Orthorhombic BaSrCoNiO5 from first principles

This crystal was modelled from Sr2CoNiO5 (P4/mmm; itself made from Sr2Co2O5 by substitution) by replacing 50% of the Sr by Ba in an ordered pattern.

How was it computed?
VASP relaxed the cell in PBE, with PBE PAW potentials (O, Co, Ni, Sr_sv, Ba_sv_GW), a 520 eV cutoff, Gaussian smearing of 0.1 eV. That geometry also served for TPSS (VASP). A copy was also relaxed with the machine-learned potential SevenNet-0.

Computing times, on virtual CPUs of a shared server
Method | k-points | One run
PBE (VASP) | 6×6×9 | 2.6 min on 6 CPUs
TPSS (VASP) | 6×6×9 | 7.6 min on 12 CPUs
SevenNet-0 | n/a | under 1 s on 1 CPU
One run is the wall time to compute the 9-atom cell from scratch, at fixed geometry with those k-points, plus any analysis of its bands, orbitals and charges, which differs between methods.

The density of states is a broadened average over interpolated bands, and can be 20% or more from the value at the Fermi level itself. PBE often misses the gap of magnetic compounds like this one. The spins were started parallel, and another order may lie lower.

What does the calculation predict?
Formation energy (eV/atom): PBE gives −1.719
Spin moment per atom (μB): PBE gives 0.48, TPSS gives 0.48
Volume per atom (Å³): PBE gives 13.06, SevenNet-0 gives 13.49
Bulk modulus (GPa): SevenNet-0 gives 106
Density of states within 0.4 eV of E_F (states/eV per atom): PBE gives 0.72, TPSS gives 0.64

It has no band gap in PBE, and the states at the Fermi level are mainly Ni d, Co d and O p.

What is known of its stability?
At 0 K, SevenNet-0 finds no imaginary vibration in a supercell of 72 atoms.

Where are the atoms?
data_BaSrCoNiO5
_symmetry_space_group_name_H-M 'Pmmm'
_symmetry_Int_Tables_number 47
_cell_length_a 3.762
_cell_length_b 5.583
_cell_length_c 5.598
_cell_angle_alpha 90
_cell_angle_beta 90
_cell_angle_gamma 90
loop_
_atom_site_label
_atom_site_fract_x
_atom_site_fract_y
_atom_site_fract_z
O1 0.5 0.2692 0.2577
O2 0 0 0
Co1 0.5 0 0
Ni1 0.5 0.5 0.5
Ba1 0 0 0.5
Sr1 0 0.5 0